Relaxed structures: Sb2S3

Biaxial strain was applied to Sb2S3 in the (010) plane. Positive strain is tensile. The atoms and the rest of the lattice relaxed, so that the only stress is the imposed one.

Sb2S3 (P21/c), -1.6% biaxial strain in the (010) plane, relaxed in r2SCAN+D3(BJ):
{"group": "P2_1/c", "cell": {"a": 4.184, "b": 9.914, "c": 12.947, "beta": 108.35}, "sites": [["S", "4e", 0.0907, 0.2093, 0.6219], ["S", "4e", 0.1497, 0.6025, 0.6556], ["S", "4e", 0.4126, 0.1086, 0.3997], ["Sb", "4e", 0.1193, 0.674, 0.2387], ["Sb", "4e", 0.3973, 0.6761, 0.5125]]}

Sb2S3 (P21/c), -1.6% biaxial strain in the (010) plane, relaxed in rVV10:
{"group": "P2_1/c", "cell": {"a": 4.166, "b": 9.927, "c": 13.218, "beta": 107.85}, "sites": [["S", "4e", 0.1012, 0.21, 0.6211], ["S", "4e", 0.1452, 0.6021, 0.6573], ["S", "4e", 0.4198, 0.1023, 0.3987], ["Sb", "4e", 0.1225, 0.6685, 0.2401], ["Sb", "4e", 0.404, 0.6772, 0.5136]]}

Sb2S3 (P21/c), -0.8% biaxial strain in the (010) plane, relaxed in r2SCAN+D3(BJ):
{"group": "P2_1/c", "cell": {"a": 4.218, "b": 9.862, "c": 13.053, "beta": 108.35}, "sites": [["S", "4e", 0.0913, 0.2083, 0.6226], ["S", "4e", 0.1446, 0.6022, 0.6538], ["S", "4e", 0.4154, 0.1078, 0.3989], ["Sb", "4e", 0.1124, 0.6745, 0.2382], ["Sb", "4e", 0.391, 0.6772, 0.5121]]}

Sb2S3 (P21/c), -0.8% biaxial strain in the (010) plane, relaxed in rVV10:
{"group": "P2_1/c", "cell": {"a": 4.2, "b": 9.871, "c": 13.325, "beta": 107.85}, "sites": [["S", "4e", 0.1011, 0.2094, 0.6218], ["S", "4e", 0.1411, 0.6018, 0.6555], ["S", "4e", 0.4217, 0.1013, 0.398], ["Sb", "4e", 0.1164, 0.6689, 0.2395], ["Sb", "4e", 0.3982, 0.6783, 0.5131]]}

Sb2S3 (P21/c), +0.8% biaxial strain in the (010) plane, relaxed in r2SCAN+D3(BJ):
{"group": "P2_1/c", "cell": {"a": 4.286, "b": 9.776, "c": 13.263, "beta": 108.35}, "sites": [["S", "4e", 0.0891, 0.2069, 0.6239], ["S", "4e", 0.1375, 0.6022, 0.6504], ["S", "4e", 0.4182, 0.1064, 0.3976], ["Sb", "4e", 0.1021, 0.6752, 0.2368], ["Sb", "4e", 0.382, 0.6792, 0.5113]]}

Sb2S3 (P21/c), +0.8% biaxial strain in the (010) plane, relaxed in rVV10:
{"group": "P2_1/c", "cell": {"a": 4.268, "b": 9.769, "c": 13.54, "beta": 107.85}, "sites": [["S", "4e", 0.1003, 0.2085, 0.6234], ["S", "4e", 0.133, 0.6015, 0.6519], ["S", "4e", 0.4257, 0.0995, 0.3969], ["Sb", "4e", 0.1049, 0.6693, 0.2378], ["Sb", "4e", 0.3878, 0.6803, 0.5122]]}

Sb2S3 (P21/c), +1.6% biaxial strain in the (010) plane, relaxed in r2SCAN+D3(BJ):
{"group": "P2_1/c", "cell": {"a": 4.32, "b": 9.737, "c": 13.369, "beta": 108.35}, "sites": [["S", "4e", 0.0882, 0.2064, 0.6245], ["S", "4e", 0.1335, 0.6025, 0.6488], ["S", "4e", 0.4204, 0.1058, 0.397], ["Sb", "4e", 0.0966, 0.6753, 0.2361], ["Sb", "4e", 0.3774, 0.68, 0.5112]]}

Sb2S3 (P21/c), +1.6% biaxial strain in the (010) plane, relaxed in rVV10:
{"group": "P2_1/c", "cell": {"a": 4.302, "b": 9.721, "c": 13.648, "beta": 107.85}, "sites": [["S", "4e", 0.1001, 0.2083, 0.6241], ["S", "4e", 0.1282, 0.6016, 0.6503], ["S", "4e", 0.4286, 0.0987, 0.3964], ["Sb", "4e", 0.0986, 0.6692, 0.237], ["Sb", "4e", 0.3824, 0.681, 0.512]]}

Sb2S3 (P21/c), +1.6% biaxial strain in the (010) plane, other dimensions held, relaxed in r2SCAN+D3(BJ):
{"group": "P2_1/c", "cell": {"a": 4.32, "b": 9.821, "c": 13.369, "beta": 108.35}, "sites": [["S", "4e", 0.0882, 0.2077, 0.6239], ["S", "4e", 0.1341, 0.6036, 0.6498], ["S", "4e", 0.4205, 0.1071, 0.3972], ["Sb", "4e", 0.0962, 0.6757, 0.2364], ["Sb", "4e", 0.3775, 0.6798, 0.5119]]}

Sb2S3 (P21/c), +1.6% biaxial strain in the (010) plane, other dimensions held, relaxed in rVV10:
{"group": "P2_1/c", "cell": {"a": 4.302, "b": 9.82, "c": 13.648, "beta": 107.85}, "sites": [["S", "4e", 0.0997, 0.2098, 0.6232], ["S", "4e", 0.1291, 0.6027, 0.6516], ["S", "4e", 0.4285, 0.1004, 0.3965], ["Sb", "4e", 0.0983, 0.6699, 0.2375], ["Sb", "4e", 0.3828, 0.6807, 0.513]]}
